Orthorhombic AlSn4 from first principles

The starting structure is a calculated one from the Alexandria database (agm002197735).

Method
The geometry is from PBEsol (our DFT code, 420 eV cutoff) under symmetry constraints. Values from the machine-learned potential SevenNet-0 follow a separate relaxation.

Computing times, on virtual CPUs of a shared AMD EPYC server
Method | k-points | One run
PBEsol (our DFT code) | 6×5×6 | 40 s on 1 CPU
r2SCAN (VASP) | 6×5×6 | not given
HSE06 (our DFT code) | 6×5×6 | 43 s on 8 CPUs
SevenNet-0 | n/a | under 1 s on 1 CPU
One run is the wall time to compute the 10-atom cell from scratch, at fixed geometry with those k-points, plus any analysis of its bands, orbitals and charges, which differs between methods.

PBEsol: This metal's phonons change too much with the k-mesh or smearing to give. The density of states is a broadened average over interpolated bands, and can be 20% or more from the value at the Fermi level itself.

Structure
The crystal is orthorhombic (Ccce). Its primitive cell in fractional coordinates:
a, b, c = 6.864, 6.613, 6.338 Å; α, β, γ = 90°, 117.5°, 90°
Al 0 0.25 0.25
Al 0 0.75 0.75
Sn 0.2699 0.4213 0.7195
Sn 0.7301 0.5787 0.2805
Sn 0.7301 0.4213 0.7805
Sn 0.2699 0.5787 0.2195
Sn 0.2699 0.0787 0.0503
Sn 0.7301 0.9213 0.9497
Sn 0.7301 0.0787 0.4497
Sn 0.2699 0.9213 0.5503

Properties
Property | Method and value
Formation energy (eV/atom) | PBEsol gives 0.048, SevenNet-0 gives 0.061
Volume per atom (Å³) | PBEsol gives 25.52, SevenNet-0 gives 27.21
Density of states at E_F (states/eV per atom) | PBEsol gives 0.49

It has no band gap in PBEsol, and the states at the Fermi level are mainly Sn p. It has none in HSE06 either. With 8×7×8 k-points in place of 6×5×6, PBEsol gives a density of states at E_F of 0.54 states/eV per atom.

Stability
At 0 K, PBEsol finds a vibration that is very soft or unstable. In PBEsol it is unstable against its elements.